Relaxed structures: MoReS2Te2

Sheets with different numbers of (100) layers were taken from layered MoReS2Te2, stacked as in the bulk. Indices refer to the conventional cell of the ordered crystal (Cm). On the hexagonal axes of the simpler crystal in which Mo and Re aren't told apart, (100) is of the type {0001}. Each sheet stands free in vacuum, and its atoms and in-plane lattice relaxed.

MoReS2Te2 (Cm), relaxed in PBE+D3(BJ) (GPAW):
{"group": "Cm", "cell": {"a": 12.89, "b": 3.262, "c": 5.73, "beta": 98.67}, "sites": [["Mo", "2a", 0.0127, 0, 0.9818], ["Re", "2a", 0.0139, 0.5, 0.5287], ["S", "2a", 0.1214, 0, 0.3741], ["S", "2a", 0.1347, 0.5, 0.881], ["Te", "2a", 0.3541, 0, 0.7828], ["Te", "2a", 0.3651, 0.5, 0.2856]]}

A sheet of MoReS2Te2 (Cm), 1 layer, relaxed in PBE+D3(BJ) (GPAW):
6
Lattice="5.7308 0 0 0 3.2468 0 0 0 16.5773" pbc="T T F"
S 0.949 1.623 6.473
S 3.82 0 6.668
Re 2.713 1.623 8.048
Mo 0.142 0 8.054
Te 3.841 0 9.93
Te 0.953 1.623 10.096

A sheet of MoReS2Te2 (Cm), 2 layers, relaxed in PBE+D3(BJ) (GPAW):
12
Lattice="5.7349 0 0 0 3.257 0 0 0 22.9645" pbc="T T F"
S 0.963 1.629 6.53
S 3.828 0 6.648
Re 2.781 1.629 8.045
Mo 0.098 0 8.069
Te 3.836 0 9.973
Te 0.975 1.629 10.065
S 5.691 0 12.839
S 2.847 1.629 13.074
Re 1.696 0 14.428
Mo 4.93 1.629 14.424
Te 2.869 1.629 16.275
Te 5.711 0 16.491
